Relaxed structures: Co2PtNiSi4

Biaxial strain was applied to Co2PtNiSi4 in the (001) plane. Positive strain is tensile. Indices refer to the conventional cell of the ordered crystal (Pm). The atoms and the rest of the lattice relaxed, so that the only stress is the imposed one.

Co2PtNiSi4 (Pm), relaxed in PBEsol (VASP):
{"group": "Pm", "cell": {"a": 5.158, "b": 3.333, "c": 5.766, "beta": 90.58}, "sites": [["Co", "1a", 0.005, 0, 0.8054], ["Co", "1b", 0.9904, 0.5, 0.1963], ["Ni", "1b", 0.4945, 0.5, 0.3015], ["Pt", "1a", 0.5054, 0, 0.6935], ["Si", "1a", 0.1681, 0, 0.4095], ["Si", "1a", 0.6996, 0, 0.0897], ["Si", "1b", 0.2966, 0.5, 0.9316], ["Si", "1b", 0.8404, 0.5, 0.5725]]}

Co2PtNiSi4 (Pm), -0.5% biaxial strain in the (001) plane, relaxed in PBEsol (VASP):
{"group": "Pm", "cell": {"a": 5.133, "b": 3.316, "c": 5.792, "beta": 90.59}, "sites": [["Co", "1a", 0.0049, 0, 0.8053], ["Co", "1b", 0.9904, 0.5, 0.1969], ["Ni", "1b", 0.4944, 0.5, 0.3012], ["Pt", "1a", 0.5053, 0, 0.6937], ["Si", "1a", 0.1687, 0, 0.4099], ["Si", "1a", 0.6993, 0, 0.0887], ["Si", "1b", 0.2965, 0.5, 0.9325], ["Si", "1b", 0.8405, 0.5, 0.5718]]}

Co2PtNiSi4 (Pm), -1% biaxial strain in the (001) plane, relaxed in PBEsol (VASP):
{"group": "Pm", "cell": {"a": 5.107, "b": 3.3, "c": 5.819, "beta": 90.6}, "sites": [["Co", "1a", 0.0048, 0, 0.8051], ["Co", "1b", 0.9904, 0.5, 0.1975], ["Ni", "1b", 0.4944, 0.5, 0.3009], ["Pt", "1a", 0.5053, 0, 0.694], ["Si", "1a", 0.1693, 0, 0.4103], ["Si", "1a", 0.699, 0, 0.0877], ["Si", "1b", 0.2964, 0.5, 0.9335], ["Si", "1b", 0.8405, 0.5, 0.5711]]}

Co2PtNiSi4 (Pm), -1.5% biaxial strain in the (001) plane, relaxed in PBEsol (VASP):
{"group": "Pm", "cell": {"a": 5.081, "b": 3.283, "c": 5.847, "beta": 90.62}, "sites": [["Co", "1a", 0.0047, 0, 0.805], ["Co", "1b", 0.9904, 0.5, 0.1981], ["Ni", "1b", 0.4943, 0.5, 0.3005], ["Pt", "1a", 0.5051, 0, 0.6942], ["Si", "1a", 0.17, 0, 0.4107], ["Si", "1a", 0.6987, 0, 0.0867], ["Si", "1b", 0.2963, 0.5, 0.9344], ["Si", "1b", 0.8405, 0.5, 0.5703]]}

Co2PtNiSi4 (Pm), -1.5% biaxial strain in the (001) plane, other dimensions held, relaxed in PBEsol (VASP):
{"group": "Pm", "cell": {"a": 5.081, "b": 3.283, "c": 5.766, "beta": 90.57}, "sites": [["Co", "1a", 0.0056, 0, 0.806], ["Co", "1b", 0.9894, 0.5, 0.1963], ["Ni", "1b", 0.4936, 0.5, 0.3021], ["Pt", "1a", 0.506, 0, 0.6928], ["Si", "1a", 0.1685, 0, 0.4093], ["Si", "1a", 0.6977, 0, 0.0884], ["Si", "1b", 0.2974, 0.5, 0.9336], ["Si", "1b", 0.8418, 0.5, 0.5715]]}
